HfNbSnS6 (P-31m)

This crystal was modelled from HfNbSnS6 (P312; itself made from SnS2 by substitution) by rearranging the Nb and Sn atoms into a pattern of space group P-31m.

Structure relaxed by r2SCAN+D3(BJ) in the program VASP. Also run on that structure: the hybrid HSE06+D3(BJ) (VASP). Relaxed separately: rev-vdW-DF2 (VASP).

Computing times, on virtual CPUs of a shared Intel Xeon server
Method | k-points | One run
r2SCAN+D3(BJ) (VASP) | 6×6×3 | not given
r2SCAN+D3(BJ) (GPAW) | 6×6×3 | 33 min on 8 CPUs
rev-vdW-DF2 (VASP) | 6×6×3 | not given
SCAN+rVV10 (VASP) | 6×6×3 | not given
HSE06+D3(BJ) (VASP) | 6×6×4 | not given
PBEsol+DMFT (w2dynamics) | 6×6×4 | not given
One run is the wall time to compute the 18-atom cell from scratch, at fixed geometry with those k-points, plus any analysis of its bands, orbitals and charges, which differs between methods. HSE06+D3(BJ) (VASP) takes its exact exchange from every second k-point along each axis. DMFT's k-points and times are for primitive cells, which can have fewer atoms, and one run covers its bands and all the iterations of its loop.

The formation energy's elemental references include the S8 molecule. HSE06+D3(BJ) tends to make a metal's bands too wide and its moments too large, so a GGA is often nearer to measurement. The density of states is a broadened average over interpolated bands, and can be 20% or more from the value at the Fermi level itself.

The crystal is trigonal (P-31m). Its primitive cell in POSCAR format:
HfNbSnS6
1.0
6.1548 0 0
-3.0774 5.3302 0
0 0 11.8065
S Nb Sn Hf
12 2 2 2
Direct
0.0193 0.3476 0.1232
0.0193 0.342 0.6269
0.3517 0.342 0.3731
0.3573 0.3476 0.8768
0.6813 0.6717 0.1232
0.6869 0.6773 0.6269
0.0193 0.6773 0.3731
0.0193 0.6717 0.8768
0.3573 0.0097 0.1232
0.3517 0.0097 0.6269
0.6869 0.0097 0.3731
0.6813 0.0097 0.8768
0.3526 0.6763 0
0.686 0.343 0
0.3526 0.6763 0.5
0.686 0.343 0.5
0.0193 0.0097 0
0.0193 0.0097 0.5

In r2SCAN+D3(BJ) another ordering, of space group P312, lies 8 meV/atom lower.

Property | r2SCAN+D3(BJ) | HSE06+D3(BJ) | rev-vdW-DF2
Formation energy (eV/atom) | −1.162 | n/a | −1.064
Volume per atom (Å³) | 21.52 | n/a | 21.36
Density of states within 0.4 eV of E_F (states/eV per atom) | 0.36 | 0.28 | 0.36

It has no band gap in r2SCAN+D3(BJ), and the states at the Fermi level are mainly Nb d. It has none in HSE06+D3(BJ) either. Dynamical mean-field theory (PBEsol+DMFT in w2dynamics; U = 3 eV and J = 0.48 eV on Nb d; a static U of 3 eV on S p) describes the paramagnet at 600 K. Such results depend on U and J, and some true Mott insulators stay metals. The paramagnet is a Fermi liquid. It has a mass enhancement of 1.2 and no large unscreened d moment.